Relaxed structures: WRu2Zn

Films of WRu2Zn with (110) faces were cut to different thicknesses. Each has the bulk's composition, and bare surfaces. The in-plane lattice was held at the bulk's, and all atoms relaxed.

WRu2Zn (Fm-3m), relaxed in r2SCAN+SOC:
{"group": "Fm-3m", "cell": {"a": 6.077}, "sites": [["Ru", "8c", 0.25, 0.25, 0.25], ["W", "4a", 0, 0, 0], ["Zn", "4b", 0, 0, 0.5]]}

The (110) surface of WRu2Zn (Fm-3m), 4.3 Å film, relaxed in r2SCAN:
8
Lattice="4.2973 0 0 0 6.0773 0 0 0 15.1401" pbc="T T F"
Zn 2.149 0 6.208
Ru 0 1.568 6.548
Ru 0 4.51 6.548
W 2.149 3.039 6.773
W 0 0 8.367
Ru 2.149 1.471 8.592
Ru 2.149 4.606 8.592
Zn 0 3.039 8.932

The (110) surface of WRu2Zn (Fm-3m), 4.3 Å film, relaxed in PBEsol:
8
Lattice="4.2801 0 0 0 6.053 0 0 0 15.1401" pbc="T T F"
Zn 2.14 0 6.211
Ru 0 1.563 6.55
Ru 0 4.49 6.55
W 2.14 3.027 6.774
W 0 0 8.366
Ru 2.14 1.463 8.59
Ru 2.14 4.59 8.59
Zn 0 3.027 8.929

The (110) surface of WRu2Zn (Fm-3m), 4.3 Å film, relaxed in r2SCAN+SOC:
8
Lattice="4.2973 0 0 0 6.0773 0 0 0 15.1401" pbc="T T F"
Zn 2.149 0 6.212
Ru 0 1.569 6.547
Ru 0 4.508 6.547
W 2.149 3.039 6.771
W 0 0 8.369
Ru 2.149 1.47 8.593
Ru 2.149 4.608 8.593
Zn 0 3.039 8.928

The (110) surface of WRu2Zn (Fm-3m), 6.4 Å film, relaxed in r2SCAN:
12
Lattice="4.2973 0 0 0 6.0773 0 0 0 17.2801" pbc="T T F"
Zn 2.149 0 6.112
Ru 0 1.489 6.575
Ru 0 4.589 6.575
W 2.149 3.039 6.67
W 0 0 8.64
Ru 2.149 1.468 8.64
Zn 0 3.039 8.64
Ru 2.149 4.609 8.64
W 2.149 3.039 10.611
Ru 0 1.489 10.705
Ru 0 4.589 10.705
Zn 2.149 0 11.168

The (110) surface of WRu2Zn (Fm-3m), 6.4 Å film, relaxed in PBEsol:
12
Lattice="4.2801 0 0 0 6.053 0 0 0 17.2801" pbc="T T F"
Zn 2.14 0 6.112
Ru 0 1.48 6.584
Ru 0 4.573 6.584
W 2.14 3.027 6.676
W 0 0 8.64
Ru 2.14 1.458 8.64
Zn 0 3.027 8.64
Ru 2.14 4.595 8.64
W 2.14 3.027 10.604
Ru 0 1.48 10.696
Ru 0 4.573 10.696
Zn 2.14 0 11.168

The (110) surface of WRu2Zn (Fm-3m), 6.4 Å film, relaxed in r2SCAN+SOC:
12
Lattice="4.2973 0 0 0 6.0773 0 0 0 17.2801" pbc="T T F"
Zn 2.149 0 6.113
Ru 0 1.49 6.575
Ru 0 4.588 6.575
W 2.149 3.039 6.668
W 0 0 8.64
Ru 2.149 1.467 8.64
Zn 0 3.039 8.64
Ru 2.149 4.61 8.64
W 2.149 3.039 10.612
Ru 0 1.49 10.706
Ru 0 4.588 10.706
Zn 2.149 0 11.167

The (110) surface of WRu2Zn (Fm-3m), 8.6 Å film, relaxed in r2SCAN:
16
Lattice="4.2973 0 0 0 6.0773 0 0 0 19.4202" pbc="T T F"
Zn 2.149 0 6.142
Ru 0 1.481 6.566
Ru 0 4.596 6.566
W 2.149 3.039 6.659
W 0 0 8.589
Ru 2.149 1.492 8.616
Zn 0 3.039 8.63
Ru 2.149 4.585 8.616
Zn 2.149 0 10.79
Ru 0 1.546 10.805
W 2.149 3.039 10.831
Ru 0 4.531 10.805
W 0 0 12.761
Ru 2.149 1.557 12.854
Ru 2.149 4.52 12.854
Zn 0 3.039 13.278

The (110) surface of WRu2Zn (Fm-3m), 8.6 Å film, relaxed in PBEsol:
16
Lattice="4.2801 0 0 0 6.053 0 0 0 19.4202" pbc="T T F"
Zn 2.14 0 6.138
Ru 0 1.468 6.582
Ru 0 4.585 6.582
W 2.14 3.027 6.666
W 0 0 8.608
Ru 2.14 1.484 8.617
Zn 0 3.027 8.632
Ru 2.14 4.569 8.617
Zn 2.14 0 10.788
Ru 0 1.543 10.803
W 2.14 3.027 10.812
Ru 0 4.51 10.803
W 0 0 12.754
Ru 2.14 1.559 12.838
Ru 2.14 4.494 12.838
Zn 0 3.027 13.282

The (110) surface of WRu2Zn (Fm-3m), 8.6 Å film, relaxed in r2SCAN+SOC:
16
Lattice="4.2973 0 0 0 6.0773 0 0 0 19.4202" pbc="T T F"
Zn 2.149 0 6.145
Ru 0 1.481 6.566
Ru 0 4.596 6.566
W 2.149 3.039 6.656
W 0 0 8.593
Ru 2.149 1.492 8.616
Zn 0 3.039 8.629
Ru 2.149 4.585 8.616
Zn 2.149 0 10.791
Ru 0 1.546 10.805
W 2.149 3.039 10.828
Ru 0 4.531 10.805
W 0 0 12.765
Ru 2.149 1.557 12.854
Ru 2.149 4.52 12.854
Zn 0 3.039 13.275
